Relaxed structures: TaWSe2Te2

In TaWSe2Te2, one Te atom in 8 (next to 3 Ta) was replaced by P, Sb or Bi. All runs used one cell of 24 atoms, in which the atoms and the lattice relaxed.

TaWSe2Te2 (P3m1), relaxed in r2SCAN+D3(BJ) (VASP):
{"group": "P3m1", "cell": {"a": 3.491, "c": 13.549}, "sites": [["Se", "1a", 0, 0, 0.386], ["Se", "1c", "2/3", "1/3", 0.6171], ["Ta", "1c", "2/3", "1/3", 0.2675], ["Te", "1a", 0, 0, 0.1264], ["Te", "1c", "2/3", "1/3", 0.8691], ["W", "1a", 0, 0, 0.7339]]}

P substituting for Te (next to 3 Ta) in TaWSe2Te2 (P3m1), 1 in 8, relaxed in r2SCAN+D3(BJ) (VASP):
{"group": "P3m1", "cell": {"a": 6.951, "c": 13.458}, "sites": [["P", "1a", 0, 0, 0.1479], ["Se", "1a", 0, 0, 0.3934], ["Se", "1b", "1/3", "2/3", 0.6175], ["Se", "3d", 0.3346, 0.1673, 0.6174], ["Se", "3d", 0.5009, 0.0018, 0.3816], ["Ta", "1b", "1/3", "2/3", 0.265], ["Ta", "3d", 0.3146, 0.1573, 0.2618], ["Te", "1b", "1/3", "2/3", 0.8716], ["Te", "3d", 0.0004, 0.5002, 0.122], ["Te", "3d", 0.3316, 0.1658, 0.8718], ["W", "1a", 0, 0, 0.7342], ["W", "3d", 0.5001, 0.0002, 0.7354]]}

P substituting for Te (next to 3 Ta) in TaWSe2Te2 (P3m1), 1 in 8, relaxed in PBE+D3(BJ) (VASP):
{"group": "P3m1", "cell": {"a": 6.882, "c": 13.114}, "sites": [["P", "1a", 0, 0, 0.1423], ["Se", "1a", 0, 0, 0.3949], ["Se", "1b", "1/3", "2/3", 0.6142], ["Se", "3d", 0.3349, 0.1674, 0.6138], ["Se", "3d", 0.5005, 0.001, 0.3861], ["Ta", "1b", "1/3", "2/3", 0.2629], ["Ta", "3d", 0.3191, 0.1595, 0.2602], ["Te", "1b", "1/3", "2/3", 0.8784], ["Te", "3d", 0.0001, 0.5, 0.1148], ["Te", "3d", 0.3305, 0.1653, 0.879], ["W", "1a", 0, 0, 0.7351], ["W", "3d", 0.5004, 0.0007, 0.7369]]}

Sb substituting for Te (next to 3 Ta) in TaWSe2Te2 (P3m1), 1 in 8, relaxed in r2SCAN+D3(BJ) (VASP):
{"group": "P3m1", "cell": {"a": 6.906, "c": 13.705}, "sites": [["Sb", "1a", 0, 0, 0.1097], ["Se", "1a", 0, 0, 0.3966], ["Se", "1b", "1/3", "2/3", 0.6165], ["Se", "3d", 0.3333, 0.1667, 0.617], ["Se", "3d", 0.5033, 0.0066, 0.385], ["Ta", "1b", "1/3", "2/3", 0.2688], ["Ta", "3d", 0.3132, 0.1566, 0.2708], ["Te", "1b", "1/3", "2/3", 0.8683], ["Te", "3d", 0.0018, 0.5009, 0.1286], ["Te", "3d", 0.3341, 0.167, 0.8678], ["W", "1a", 0, 0, 0.7335], ["W", "3d", 0.0006, 0.5003, 0.733]]}

Sb substituting for Te (next to 3 Ta) in TaWSe2Te2 (P3m1), 1 in 8, relaxed in PBE+D3(BJ) (VASP):
{"group": "P3m1", "cell": {"a": 6.823, "c": 13.407}, "sites": [["Sb", "1a", 0, 0, 0.1016], ["Se", "1a", 0, 0, 0.4004], ["Se", "1b", "1/3", "2/3", 0.6129], ["Se", "3d", 0.3334, 0.1667, 0.6138], ["Se", "3d", 0.5028, 0.0056, 0.3893], ["Ta", "1b", "1/3", "2/3", 0.2667], ["Ta", "3d", 0.3152, 0.1576, 0.2697], ["Te", "1b", "1/3", "2/3", 0.8755], ["Te", "3d", 0.0016, 0.5008, 0.1214], ["Te", "3d", 0.3344, 0.1672, 0.8744], ["W", "1a", 0, 0, 0.7348], ["W", "3d", 0.0014, 0.5007, 0.7342]]}

Bi substituting for Te (next to 3 Ta) in TaWSe2Te2 (P3m1), 1 in 8, relaxed in r2SCAN+D3(BJ) (VASP):
{"group": "P3m1", "cell": {"a": 6.894, "c": 13.805}, "sites": [["Bi", "1a", 0, 0, 0.1024], ["Se", "1a", 0, 0, 0.3985], ["Se", "1b", "1/3", "2/3", 0.6159], ["Se", "3d", 0.3334, 0.1667, 0.6165], ["Se", "3d", 0.5033, 0.0067, 0.3865], ["Ta", "1b", "1/3", "2/3", 0.2704], ["Ta", "3d", 0.3128, 0.1564, 0.2731], ["Te", "1b", "1/3", "2/3", 0.8667], ["Te", "3d", 0.0025, 0.5012, 0.1307], ["Te", "3d", 0.3344, 0.1672, 0.8657], ["W", "1a", 0, 0, 0.7324], ["W", "3d", 0.0011, 0.5005, 0.732]]}

Bi substituting for Te (next to 3 Ta) in TaWSe2Te2 (P3m1), 1 in 8, relaxed in PBE+D3(BJ) (VASP):
{"group": "P3m1", "cell": {"a": 6.826, "c": 13.492}, "sites": [["Bi", "1a", 0, 0, 0.0958], ["Se", "1a", 0, 0, 0.4015], ["Se", "1b", "1/3", "2/3", 0.6122], ["Se", "3d", 0.3334, 0.1667, 0.6134], ["Se", "3d", 0.5027, 0.0054, 0.3905], ["Ta", "1b", "1/3", "2/3", 0.2685], ["Ta", "3d", 0.3157, 0.1578, 0.2719], ["Te", "1b", "1/3", "2/3", 0.8738], ["Te", "3d", 0.0021, 0.501, 0.124], ["Te", "3d", 0.3351, 0.1675, 0.8719], ["W", "1a", 0, 0, 0.7336], ["W", "3d", 0.002, 0.501, 0.7331]]}
